Relaxed structures: InN

Shear strain was applied to InN between [1-100] and [11-20]. The strain is the decrease of the right angle between them, in hundredths of a radian. Only the atoms relaxed in the strained cells.

InN (P63mc), relaxed in vdW-DF2 (VASP):
{"group": "P6_3mc", "cell": {"a": 3.653, "c": 5.933}, "sites": [["In", "2b", "1/3", "2/3", 0.9988], ["N", "2b", "1/3", "2/3", 0.3762]]}

InN (P63mc), relaxed in MS2 (VASP):
{"group": "P6_3mc", "cell": {"a": 3.551, "c": 5.735}, "sites": [["In", "2b", "1/3", "2/3", 0.9979], ["N", "2b", "1/3", "2/3", 0.3771]]}

InN (P63mc), +1.8% shear strain between [1-100] and [11-20], relaxed in r2SCAN (VASP):
{"group": "P2_1", "cell": {"a": 3.523, "b": 5.728, "c": 3.551, "beta": 119.22}, "sites": [["In", "2a", 0.3333, 0.0022, 0.6681], ["N", "2a", 0.3332, 0.6228, 0.6698]]}

InN (P63mc), +1.8% shear strain between [1-100] and [11-20], relaxed in PBEsol (Quantum ESPRESSO):
{"group": "P2_1", "cell": {"a": 3.503, "b": 5.703, "c": 3.531, "beta": 119.22}, "sites": [["In", "2a", 0.3333, 0.002, 0.6682], ["N", "2a", 0.3332, 0.623, 0.6698]]}

InN (P63mc), +1.8% shear strain between [1-100] and [11-20], relaxed in vdW-DF2 (VASP):
{"group": "P2_1", "cell": {"a": 3.624, "b": 5.932, "c": 3.653, "beta": 119.22}, "sites": [["In", "2a", 0.3333, 0.0012, 0.6681], ["N", "2a", 0.3333, 0.6238, 0.6694]]}

InN (P63mc), +1.8% shear strain between [1-100] and [11-20], relaxed in MS2 (VASP):
{"group": "P2_1", "cell": {"a": 3.524, "b": 5.734, "c": 3.551, "beta": 119.22}, "sites": [["In", "2a", 0.3333, 0.0021, 0.6672], ["N", "2a", 0.3333, 0.6229, 0.6706]]}

InN (P63mc), +3.6% shear strain between [1-100] and [11-20], relaxed in r2SCAN (VASP):
{"group": "P2_1", "cell": {"a": 3.496, "b": 5.728, "c": 3.552, "beta": 118.44}, "sites": [["In", "2a", 0.3333, 0.0022, 0.6696], ["N", "2a", 0.333, 0.6228, 0.6728]]}

InN (P63mc), +3.6% shear strain between [1-100] and [11-20], relaxed in PBEsol (Quantum ESPRESSO):
{"group": "P2_1", "cell": {"a": 3.476, "b": 5.703, "c": 3.531, "beta": 118.44}, "sites": [["In", "2a", 0.3333, 0.002, 0.6697], ["N", "2a", 0.3329, 0.623, 0.6728]]}

InN (P63mc), +3.6% shear strain between [1-100] and [11-20], relaxed in vdW-DF2 (VASP):
{"group": "P2_1", "cell": {"a": 3.596, "b": 5.932, "c": 3.653, "beta": 118.44}, "sites": [["In", "2a", 0.3333, 0.0012, 0.6693], ["N", "2a", 0.333, 0.6238, 0.6722]]}

InN (P63mc), +3.6% shear strain between [1-100] and [11-20], relaxed in MS2 (VASP):
{"group": "P2_1", "cell": {"a": 3.496, "b": 5.734, "c": 3.552, "beta": 118.44}, "sites": [["In", "2a", 0.3327, 0.0021, 0.6683], ["N", "2a", 0.3334, 0.6229, 0.674]]}

InN (P63mc), +5.4% shear strain between [1-100] and [11-20], relaxed in r2SCAN (VASP):
{"group": "P2_1", "cell": {"a": 3.468, "b": 5.728, "c": 3.552, "beta": 117.66}, "sites": [["In", "2a", 0.3333, 0.0022, 0.6711], ["N", "2a", 0.3325, 0.6228, 0.6757]]}

InN (P63mc), +5.4% shear strain between [1-100] and [11-20], relaxed in PBEsol (Quantum ESPRESSO):
{"group": "P2_1", "cell": {"a": 3.449, "b": 5.703, "c": 3.532, "beta": 117.66}, "sites": [["In", "2a", 0.3333, 0.002, 0.6712], ["N", "2a", 0.3325, 0.623, 0.6758]]}

InN (P63mc), +5.4% shear strain between [1-100] and [11-20], relaxed in vdW-DF2 (VASP):
{"group": "P2_1", "cell": {"a": 3.568, "b": 5.932, "c": 3.654, "beta": 117.66}, "sites": [["In", "2a", 0.3333, 0.0012, 0.6707], ["N", "2a", 0.3326, 0.6238, 0.6748]]}

InN (P63mc), +5.4% shear strain between [1-100] and [11-20], relaxed in MS2 (VASP):
{"group": "P2_1", "cell": {"a": 3.468, "b": 5.734, "c": 3.552, "beta": 117.66}, "sites": [["In", "2a", 0.3321, 0.0021, 0.671], ["N", "2a", 0.3334, 0.6229, 0.6759]]}
